Tetragonal VPt12Pd3 from first principles

The starting structure is a calculated one from the Alexandria database (agm005874064).

How was it computed?
The geometry is from r2SCAN (our DFT code, 500 eV cutoff) under symmetry constraints. Values from PBEsol (our DFT code), the hybrid HSE03+SOC (our DFT code) and the machine-learned potential PET-OMat-S follow a separate relaxation.

Computing times, on virtual CPUs of a shared AMD EPYC server
Method | k-points | One run
r2SCAN (our DFT code) | 8×8×2 | 68 s on 2 CPUs
r2SCAN (VASP) | 8×8×2 | not given
PBEsol (our DFT code) | 8×8×2 | 47 s on 2 CPUs
TASK (VASP) | 8×8×2 | not given
r2SCAN+SOC (our DFT code) | 8×8×2 | 96 s on 8 CPUs
HSE03+SOC (our DFT code) | 8×8×2 | 14 min on 16 CPUs
HSE06 (our DFT code) | 8×8×2 | 2.2 min on 12 CPUs
PET-OMat-S | n/a | under 1 s on 1 CPU
One run is the wall time to compute the 16-atom cell from scratch, at fixed geometry with those k-points, plus any analysis of its bands, orbitals and charges, which differs between methods.

HSE03+SOC tends to make a metal's bands too wide and its moments too large, so a GGA is often nearer to measurement. HSE03 is the screened hybrid HSE with about the range that was first printed for it, which is shorter than HSE06's. The density of states is a broadened average over interpolated bands, and can be 20% or more from the value at the Fermi level itself. The k-mesh alone can make changes of about 3% in the density of states, so its trend here is hardly resolved.

Where are the atoms?
The crystal is tetragonal (P4/mmm). Its primitive cell in POSCAR format:
VPt12Pd3
1.0
3.9116 0 0
0 3.9116 0
0 0 15.7013
V Pd Pt
1 3 12
Direct
0 0 0
0 0 0.5
0 0 0.2476
0 0 0.7524
0.5 0.5 0
0.5 0.5 0.5
0.5 0.5 0.2471
0.5 0.5 0.7529
0 0.5 0.1187
0 0.5 0.8813
0.5 0 0.1187
0.5 0 0.8813
0 0.5 0.3742
0 0.5 0.6258
0.5 0 0.3742
0.5 0 0.6258

What does the calculation predict?
Property | Method and value
Formation energy (eV/atom) | r2SCAN gives −0.170, PBEsol gives −0.163, PET-OMat-S gives −0.166
Bulk modulus (GPa) | PBEsol gives 272, PET-OMat-S gives 227
Density of states within 0.4 eV of E_F (states/eV per atom) | r2SCAN gives 1.30, PBEsol gives 1.34, HSE03+SOC gives 1.01
Shear modulus (GPa) | PBEsol gives 86, PET-OMat-S gives 57

What is known of its stability?
At 0 K, PBEsol finds no imaginary vibration at the zone centre.